Relaxed structures: SnGeO4

A uniaxial stress strained SnGeO4 along [100]. Positive strain is tensile. Indices refer to the conventional cell of the ordered crystal (Pmmm). On the tetragonal axes of the simpler crystal in which Ge and Sn aren't told apart, [100] is of the type <001>. The atoms and the rest of the lattice relaxed, so that the only stress is the imposed one.

SnGeO4 (Pmmm), relaxed in LDA (CP2K):
{"group": "Pmmm", "cell": {"a": 3.03, "b": 6.415, "c": 6.451}, "sites": [["Ge", "1f", 0.5, 0.5, 0], ["Ge", "1g", 0, 0.5, 0.5], ["O", "2m", 0, 0.318, 0], ["O", "2n", 0, 0.2074, 0.5], ["O", "2s", 0.5, 0, 0.1955], ["O", "2t", 0.5, 0.5, 0.3081], ["Sn", "1a", 0, 0, 0], ["Sn", "1d", 0.5, 0, 0.5]]}

SnGeO4 (Pmmm), +1.5% uniaxial strain along [100], relaxed in HSE06 (our DFT code):
{"group": "Pmmm", "cell": {"a": 3.077, "b": 6.454, "c": 6.495}, "sites": [["Ge", "1f", 0.5, 0.5, 0], ["Ge", "1g", 0, 0.5, 0.5], ["O", "2m", 0, 0.3182, 0], ["O", "2n", 0, 0.2086, 0.5], ["O", "2s", 0.5, 0, 0.1957], ["O", "2t", 0.5, 0.5, 0.3074], ["Sn", "1a", 0, 0, 0], ["Sn", "1d", 0.5, 0, 0.5]]}

SnGeO4 (Pmmm), +1.5% uniaxial strain along [100], relaxed in PBEsol (our DFT code):
{"group": "Pmmm", "cell": {"a": 3.102, "b": 6.478, "c": 6.519}, "sites": [["Ge", "1f", 0.5, 0.5, 0], ["Ge", "1g", 0, 0.5, 0.5], ["O", "2m", 0, 0.3181, 0], ["O", "2n", 0, 0.2081, 0.5], ["O", "2s", 0.5, 0, 0.1954], ["O", "2t", 0.5, 0.5, 0.3075], ["Sn", "1a", 0, 0, 0], ["Sn", "1d", 0.5, 0, 0.5]]}

SnGeO4 (Pmmm), +1.5% uniaxial strain along [100], relaxed in r2SCAN (our DFT code):
{"group": "Pmmm", "cell": {"a": 3.089, "b": 6.459, "c": 6.501}, "sites": [["Ge", "1f", 0.5, 0.5, 0], ["Ge", "1g", 0, 0.5, 0.5], ["O", "2m", 0, 0.3179, 0], ["O", "2n", 0, 0.2089, 0.5], ["O", "2s", 0.5, 0, 0.1958], ["O", "2t", 0.5, 0.5, 0.307], ["Sn", "1a", 0, 0, 0], ["Sn", "1d", 0.5, 0, 0.5]]}

SnGeO4 (Pmmm), +3% uniaxial strain along [100], relaxed in HSE06 (our DFT code):
{"group": "Pmmm", "cell": {"a": 3.123, "b": 6.421, "c": 6.459}, "sites": [["Ge", "1f", 0.5, 0.5, 0], ["Ge", "1g", 0, 0.5, 0.5], ["O", "2m", 0, 0.318, 0], ["O", "2n", 0, 0.2085, 0.5], ["O", "2s", 0.5, 0, 0.1951], ["O", "2t", 0.5, 0.5, 0.3066], ["Sn", "1a", 0, 0, 0], ["Sn", "1d", 0.5, 0, 0.5]]}

SnGeO4 (Pmmm), +3% uniaxial strain along [100], relaxed in PBEsol (our DFT code):
{"group": "Pmmm", "cell": {"a": 3.148, "b": 6.445, "c": 6.483}, "sites": [["Ge", "1f", 0.5, 0.5, 0], ["Ge", "1g", 0, 0.5, 0.5], ["O", "2m", 0, 0.318, 0], ["O", "2n", 0, 0.2079, 0.5], ["O", "2s", 0.5, 0, 0.1948], ["O", "2t", 0.5, 0.5, 0.3068], ["Sn", "1a", 0, 0, 0], ["Sn", "1d", 0.5, 0, 0.5]]}

SnGeO4 (Pmmm), +3% uniaxial strain along [100], relaxed in r2SCAN (our DFT code):
{"group": "Pmmm", "cell": {"a": 3.134, "b": 6.428, "c": 6.466}, "sites": [["Ge", "1f", 0.5, 0.5, 0], ["Ge", "1g", 0, 0.5, 0.5], ["O", "2m", 0, 0.3178, 0], ["O", "2n", 0, 0.2087, 0.5], ["O", "2s", 0.5, 0, 0.1952], ["O", "2t", 0.5, 0.5, 0.3062], ["Sn", "1a", 0, 0, 0], ["Sn", "1d", 0.5, 0, 0.5]]}

SnGeO4 (Pmmm), +4.5% uniaxial strain along [100], relaxed in HSE06 (our DFT code):
{"group": "Pmmm", "cell": {"a": 3.168, "b": 6.39, "c": 6.425}, "sites": [["Ge", "1f", 0.5, 0.5, 0], ["Ge", "1g", 0, 0.5, 0.5], ["O", "2m", 0, 0.3178, 0], ["O", "2n", 0, 0.2084, 0.5], ["O", "2s", 0.5, 0, 0.1945], ["O", "2t", 0.5, 0.5, 0.3058], ["Sn", "1a", 0, 0, 0], ["Sn", "1d", 0.5, 0, 0.5]]}

SnGeO4 (Pmmm), +4.5% uniaxial strain along [100], relaxed in PBEsol (our DFT code):
{"group": "Pmmm", "cell": {"a": 3.193, "b": 6.414, "c": 6.448}, "sites": [["Ge", "1f", 0.5, 0.5, 0], ["Ge", "1g", 0, 0.5, 0.5], ["O", "2m", 0, 0.3179, 0], ["O", "2n", 0, 0.2078, 0.5], ["O", "2s", 0.5, 0, 0.1941], ["O", "2t", 0.5, 0.5, 0.3061], ["Sn", "1a", 0, 0, 0], ["Sn", "1d", 0.5, 0, 0.5]]}

SnGeO4 (Pmmm), +4.5% uniaxial strain along [100], relaxed in r2SCAN (our DFT code):
{"group": "Pmmm", "cell": {"a": 3.18, "b": 6.398, "c": 6.432}, "sites": [["Ge", "1f", 0.5, 0.5, 0], ["Ge", "1g", 0, 0.5, 0.5], ["O", "2m", 0, 0.3176, 0], ["O", "2n", 0, 0.2086, 0.5], ["O", "2s", 0.5, 0, 0.1946], ["O", "2t", 0.5, 0.5, 0.3055], ["Sn", "1a", 0, 0, 0], ["Sn", "1d", 0.5, 0, 0.5]]}

SnGeO4 (Pmmm), +4.5% uniaxial strain along [100], relaxed in LDA (CP2K):
{"group": "Pmmm", "cell": {"a": 3.166, "b": 6.324, "c": 6.352}, "sites": [["Ge", "1f", 0.5, 0.5, 0], ["Ge", "1g", 0, 0.5, 0.5], ["O", "2m", 0, 0.3176, 0], ["O", "2n", 0, 0.2071, 0.5], ["O", "2s", 0.5, 0, 0.1939], ["O", "2t", 0.5, 0.5, 0.3061], ["Sn", "1a", 0, 0, 0], ["Sn", "1d", 0.5, 0, 0.5]]}

SnGeO4 (Pmmm), +4.5% uniaxial strain along [100], other dimensions held, relaxed in HSE06 (our DFT code):
{"group": "Pmmm", "cell": {"a": 3.168, "b": 6.487, "c": 6.532}, "sites": [["Ge", "1f", 0.5, 0.5, 0], ["Ge", "1g", 0, 0.5, 0.5], ["O", "2m", 0, 0.3183, 0], ["O", "2n", 0, 0.2076, 0.5], ["O", "2s", 0.5, 0, 0.1945], ["O", "2t", 0.5, 0.5, 0.3073], ["Sn", "1a", 0, 0, 0], ["Sn", "1d", 0.5, 0, 0.5]]}

SnGeO4 (Pmmm), +4.5% uniaxial strain along [100], other dimensions held, relaxed in PBEsol (our DFT code):
{"group": "Pmmm", "cell": {"a": 3.193, "b": 6.512, "c": 6.556}, "sites": [["Ge", "1f", 0.5, 0.5, 0], ["Ge", "1g", 0, 0.5, 0.5], ["O", "2m", 0, 0.3182, 0], ["O", "2n", 0, 0.2071, 0.5], ["O", "2s", 0.5, 0, 0.1942], ["O", "2t", 0.5, 0.5, 0.3075], ["Sn", "1a", 0, 0, 0], ["Sn", "1d", 0.5, 0, 0.5]]}

SnGeO4 (Pmmm), +4.5% uniaxial strain along [100], other dimensions held, relaxed in r2SCAN (our DFT code):
{"group": "Pmmm", "cell": {"a": 3.18, "b": 6.492, "c": 6.537}, "sites": [["Ge", "1f", 0.5, 0.5, 0], ["Ge", "1g", 0, 0.5, 0.5], ["O", "2m", 0, 0.318, 0], ["O", "2n", 0, 0.2079, 0.5], ["O", "2s", 0.5, 0, 0.1946], ["O", "2t", 0.5, 0.5, 0.3068], ["Sn", "1a", 0, 0, 0], ["Sn", "1d", 0.5, 0, 0.5]]}
